Relaxed structures: CsCaI2Br

Biaxial strain was applied to CsCaI2Br in the (001) plane. Positive strain is tensile. The atoms and the rest of the lattice relaxed, so that the only stress is the imposed one.

CsCaI2Br (Pmmm), relaxed in PBEsol (VASP):
{"group": "Pmmm", "cell": {"a": 4.471, "b": 5.548, "c": 8.243}, "sites": [["Br", "1f", 0.5, 0.5, 0], ["Ca", "1b", 0.5, 0, 0], ["Cs", "1h", 0.5, 0.5, 0.5], ["I", "2q", 0, 0, 0.266]]}

CsCaI2Br (Pmmm), -2% biaxial strain in the (001) plane, relaxed in PBEsol (VASP):
{"group": "Pmmm", "cell": {"a": 4.381, "b": 5.437, "c": 8.352}, "sites": [["Br", "1f", 0.5, 0.5, 0], ["Ca", "1b", 0.5, 0, 0], ["Cs", "1h", 0.5, 0.5, 0.5], ["I", "2q", 0, 0, 0.2675]]}

CsCaI2Br (Pmmm), -1% biaxial strain in the (001) plane, relaxed in PBEsol (VASP):
{"group": "Pmmm", "cell": {"a": 4.426, "b": 5.492, "c": 8.295}, "sites": [["Br", "1f", 0.5, 0.5, 0], ["Ca", "1b", 0.5, 0, 0], ["Cs", "1h", 0.5, 0.5, 0.5], ["I", "2q", 0, 0, 0.2668]]}

CsCaI2Br (Pmmm), +1% biaxial strain in the (001) plane, relaxed in PBEsol (VASP):
{"group": "Pmmm", "cell": {"a": 4.515, "b": 5.603, "c": 8.193}, "sites": [["Br", "1f", 0.5, 0.5, 0], ["Ca", "1b", 0.5, 0, 0], ["Cs", "1h", 0.5, 0.5, 0.5], ["I", "2q", 0, 0, 0.2652]]}

CsCaI2Br (Pmmm), +2% biaxial strain in the (001) plane, relaxed in PBEsol (VASP):
{"group": "Pmmm", "cell": {"a": 4.56, "b": 5.658, "c": 8.146}, "sites": [["Br", "1f", 0.5, 0.5, 0], ["Ca", "1b", 0.5, 0, 0], ["Cs", "1h", 0.5, 0.5, 0.5], ["I", "2q", 0, 0, 0.2642]]}

CsCaI2Br (Pmmm), +2% biaxial strain in the (001) plane, other dimensions held, relaxed in PBEsol (VASP):
{"group": "Pmmm", "cell": {"a": 4.56, "b": 5.658, "c": 8.243}, "sites": [["Br", "1f", 0.5, 0.5, 0], ["Ca", "1b", 0.5, 0, 0], ["Cs", "1h", 0.5, 0.5, 0.5], ["I", "2q", 0, 0, 0.2634]]}
